Li4CaPbP2H2 (C2/m)

This crystal was built from Li2SrAsH (Cmcm) by replacing As by P, then replacing Sr by Pb, then making a 2 + 2 superlattice of Pb and Ca (001) planes (on the ordered crystal's own axes).

Method
r2SCAN: meta-GGA DFT (VASP), gave the structure
PBEsol: plane-wave DFT (VASP), relaxed for itself
SevenNet-0: machine-learned potential, relaxed for itself

Computing times, on virtual CPUs of a shared Intel Xeon server
Method | k-points | One run
r2SCAN (VASP) | 8×8×2 | not given
r2SCAN (GPAW) | 8×8×2 | 6.7 min on 8 CPUs
PBEsol (VASP) | 8×8×2 | not given
r2SCAN-L (VASP) | 8×8×2 | not given
HSE06 (VASP) | 8×8×2 | not given
SevenNet-0 | n/a | under 1 s on 1 CPU
One run is the wall time to compute the 20-atom cell from scratch, at fixed geometry with those k-points, plus any analysis of its bands, orbitals and charges, which differs between methods. HSE06 (VASP) takes its exact exchange from every second k-point along each axis.

The formation energy's elemental references include orthorhombic P. The density of states is a broadened average over interpolated bands, and can be 20% or more from the value at the Fermi level itself.

Structure
The crystal is monoclinic (C2/m). Its primitive cell in extended XYZ format, in Å:
20
Lattice="3.9582 0 0 -1.9791 5.385 -0.0484 0 -0.137 14.6491" pbc="T T T"
H 1.979 5.204 0.451
H 0 0.112 6.825
H 0 -0.034 3.662
H 0 -0.103 10.987
Li 0 1.66 0.538
Li 0 1.763 7.606
Li 1.979 3.657 6.738
Li 1.979 3.416 14.32
Li 1.979 3.543 4.073
Li 1.979 3.531 11.418
Li 0 1.774 3.203
Li 0 1.648 10.507
P 1.979 2.331 1.853
P 1.979 2.451 9.074
P 0 2.986 5.423
P 0 2.728 12.852
Ca 0 4.702 1.834
Ca 1.979 0.615 5.443
Pb 0 4.479 9.044
Pb 1.979 0.701 12.881

Properties
Property | r2SCAN | PBEsol | SevenNet-0
Formation energy (eV/atom) | −0.584 | −0.507 | −0.506
Volume per atom (Å³) | 15.61 | 15.09 | 15.80
Bulk modulus (GPa) | n/a | n/a | 42
Density of states within 0.4 eV of E_F (states/eV per atom) | 0.09 | 0.14 | n/a

It has no band gap in r2SCAN, and the states at the Fermi level are mainly P p and Pb p. It has none in HSE06 either.

Stability
At 0 K, SevenNet-0 finds it unstable, with imaginary vibration at the zone centre (down to 394i cm⁻¹).